Crystal record: Pt4AgTi3Cu2 (Pmmm)

Pt4AgTi3Cu2 was derived from Pt4AgCu5 (Pmmm) by replacing 60% of the Cu by Ti in an ordered pattern.

How was it computed?
The geometry is from r2SCAN (our DFT code, 500 eV cutoff) under symmetry constraints. Values from PBEsol (our DFT code) and the machine-learned potential MACE-MPA-0 follow a separate relaxation.

Computing times, on virtual CPUs of a shared AMD EPYC server
Method | k-points | One run
r2SCAN (our DFT code) | 13×10×3 | 1.8 min on 1 CPU
PBEsol (our DFT code) | 13×10×3 | 82 s on 1 CPU
revTPSS (VASP) | 13×10×3 | not given
MS-PBEl (VASP) | 13×10×3 | not given
MACE-MPA-0 | n/a | under 1 s on 1 CPU
One run is the wall time to compute the 10-atom cell from scratch, at fixed geometry with those k-points, plus any analysis of its bands, orbitals and charges, which differs between methods.

The density of states is a broadened average over interpolated bands, and can be 20% or more from the value at the Fermi level itself.

Where are the atoms?
The crystal is orthorhombic (Pmmm). Its primitive cell in extended XYZ format, in Å:
10
Lattice="2.8208 0 0 0 3.6559 0 0 0 14.3888" pbc="T T T"
Ti 1.41 1.828 0
Ti 1.41 1.828 5.517
Ti 1.41 1.828 8.871
Cu 1.41 1.828 2.776
Cu 1.41 1.828 11.613
Ag 0 0 7.194
Pt 0 0 1.422
Pt 0 0 12.967
Pt 0 0 4.177
Pt 0 0 10.212

What is known of its stability?
At 0 K, r2SCAN finds no imaginary vibration at the zone centre.

What does the calculation predict?
Property | r2SCAN | PBEsol | MACE-MPA-0
Formation energy (eV/atom) | −0.598 | −0.574 | −0.559
Volume per atom (Å³) | 14.84 | 14.53 | 15.24
Bulk modulus (GPa) | n/a | 194 | 161
Density of states within 0.4 eV of E_F (states/eV per atom) | 0.64 | 0.65 | n/a
Shear modulus (GPa) | n/a | 71 | 48
Debye temperature from elasticity (K) | n/a | 317 | 264

It has no band gap in r2SCAN. The hybrid HSE06 in our DFT code has no result, as it relaxes the crystal to another structure. The hybrid HISS in our DFT code has no result, as it relaxes the crystal to another structure.